Relaxed structures: Na2CaSnO4

Biaxial strain was applied to Na2CaSnO4 in the (010) plane. Positive strain is tensile. Indices refer to the conventional cell of the ordered crystal (C2/m). On the hexagonal axes of the simpler crystal in which Ca and Sn aren't told apart, (010) is of the type {11-20}. The atoms and the rest of the lattice relaxed, so that the only stress is the imposed one.

Na2CaSnO4 (C2/m), relaxed in PBEsol (Quantum ESPRESSO):
{"group": "C2/m", "cell": {"a": 11.132, "b": 3.257, "c": 5.725, "beta": 100.27}, "sites": [["Ca", "2b", 0, 0.5, 0], ["Na", "4i", 0.2481, 0.5, 0.7494], ["O", "4i", 0.1052, 0.5, 0.3903], ["O", "4i", 0.1066, 0, 0.8353], ["Sn", "2c", 0, 0, 0.5]]}

Na2CaSnO4 (C2/m), -1.6% biaxial strain in the (010) plane, relaxed in PBEsol (Quantum ESPRESSO):
{"group": "C2/m", "cell": {"a": 10.954, "b": 3.279, "c": 5.633, "beta": 100.27}, "sites": [["Ca", "2b", 0, 0.5, 0], ["Na", "4i", 0.2499, 0.5, 0.7523], ["O", "4i", 0.1065, 0.5, 0.3911], ["O", "4i", 0.1083, 0, 0.8386], ["Sn", "2c", 0, 0, 0.5]]}

Na2CaSnO4 (C2/m), -0.8% biaxial strain in the (010) plane, relaxed in PBEsol (Quantum ESPRESSO):
{"group": "C2/m", "cell": {"a": 11.043, "b": 3.268, "c": 5.679, "beta": 100.27}, "sites": [["Ca", "2b", 0, 0.5, 0], ["Na", "4i", 0.2491, 0.5, 0.7509], ["O", "4i", 0.1059, 0.5, 0.3906], ["O", "4i", 0.1075, 0, 0.837], ["Sn", "2c", 0, 0, 0.5]]}

Na2CaSnO4 (C2/m), +0.8% biaxial strain in the (010) plane, relaxed in PBEsol (Quantum ESPRESSO):
{"group": "C2/m", "cell": {"a": 11.221, "b": 3.247, "c": 5.771, "beta": 100.27}, "sites": [["Ca", "2b", 0, 0.5, 0], ["Na", "4i", 0.247, 0.5, 0.7478], ["O", "4i", 0.1046, 0.5, 0.39], ["O", "4i", 0.1057, 0, 0.8336], ["Sn", "2c", 0, 0, 0.5]]}

Na2CaSnO4 (C2/m), +1.6% biaxial strain in the (010) plane, relaxed in PBEsol (Quantum ESPRESSO):
{"group": "C2/m", "cell": {"a": 11.31, "b": 3.237, "c": 5.816, "beta": 100.27}, "sites": [["Ca", "2b", 0, 0.5, 0], ["Na", "4i", 0.2457, 0.5, 0.7461], ["O", "4i", 0.104, 0.5, 0.3898], ["O", "4i", 0.1047, 0, 0.832], ["Sn", "2c", 0, 0, 0.5]]}

Na2CaSnO4 (C2/m), +1.6% biaxial strain in the (010) plane, other dimensions held, relaxed in PBEsol (Quantum ESPRESSO):
{"group": "C2/m", "cell": {"a": 11.31, "b": 3.257, "c": 5.816, "beta": 100.27}, "sites": [["Ca", "2b", 0, 0.5, 0], ["Na", "4i", 0.2455, 0.5, 0.7458], ["O", "4i", 0.1038, 0.5, 0.39], ["O", "4i", 0.1045, 0, 0.832], ["Sn", "2c", 0, 0, 0.5]]}
